Crystal record: CoPtCu2 (P2/m)

This crystal was modelled from CoPtNi2 (P2/m; itself made from Ni by substitution) by replacing Ni by Cu.

We optimised the atoms and lattice with plane-wave PBE in VASP, keeping the symmetry. For comparison we relaxed it with the machine-learned potential MACE-MPA-0.

Computing times, on virtual CPUs of a shared server
Method | k-points | One run
PBE (VASP) | 9×14×9 | 3.4 min on 4 CPUs
r2SCAN+rVV10 (VASP) | 9×14×9 | 20 min on 12 CPUs
MACE-MPA-0 | n/a | under 1 s on 1 CPU
One run is the wall time to compute the 4-atom cell from scratch, at fixed geometry with those k-points, plus any analysis of its bands, orbitals and charges, which differs between methods.

The plasma energy is the unscreened one, from the bands' slopes on the Fermi surface, which was sampled on a fine grid of its own, and not on the k-mesh. It is not the plasmon's energy, which is shifted by transitions between bands. Among metals that have been measured, Drude fits to optical data mostly come within 10% of such values for simple and noble metals. They are up to about 40% lower for transition metals and their compounds, and lower still for strongly correlated ones. The mean over directions is a root mean square. Spin-orbit coupling can matter with Pt: in tests on metals with 5d elements, it lowered the plasma energy by 5% typically and 17% at most. Bulk CoPtCu2 was computed with parallel spins. At its relaxed geometry under PBE, the lower of two antiparallel starts ends about 15 meV per magnetic atom higher, and no other order was tried.

The crystal is monoclinic (P2/m). Its primitive cell in JSON:
{"lattice_angstrom": [[4.4769, 0.0, 0.0174], [0.0, 2.6659, 0.0], [-1.4763, 0.0, 4.3022]], "species": ["Co", "Cu", "Cu", "Pt"], "fractional": [[0.5, 0.0, 0.5], [0.0, 0.0, 0.0], [0.5, 0.5, 0.0], [0.0, 0.5, 0.5]]}

Formation energy (eV/atom): PBE gives −0.005, MACE-MPA-0 gives −0.013
Spin moment per atom (μB): PBE gives 0.46
Volume per atom (Å³): PBE gives 12.85, MACE-MPA-0 gives 12.85
Drude plasma energy (mean over directions), in eV: PBE gives 5.53

It has no band gap in PBE, and the states at the Fermi level are mainly Co d. The force field EAM disagrees on the volume per atom, giving 11.85 Å³.

At 0 K, MACE-MPA-0 finds it unstable, with imaginary vibration in a supercell of 64 atoms (down to 31i cm⁻¹).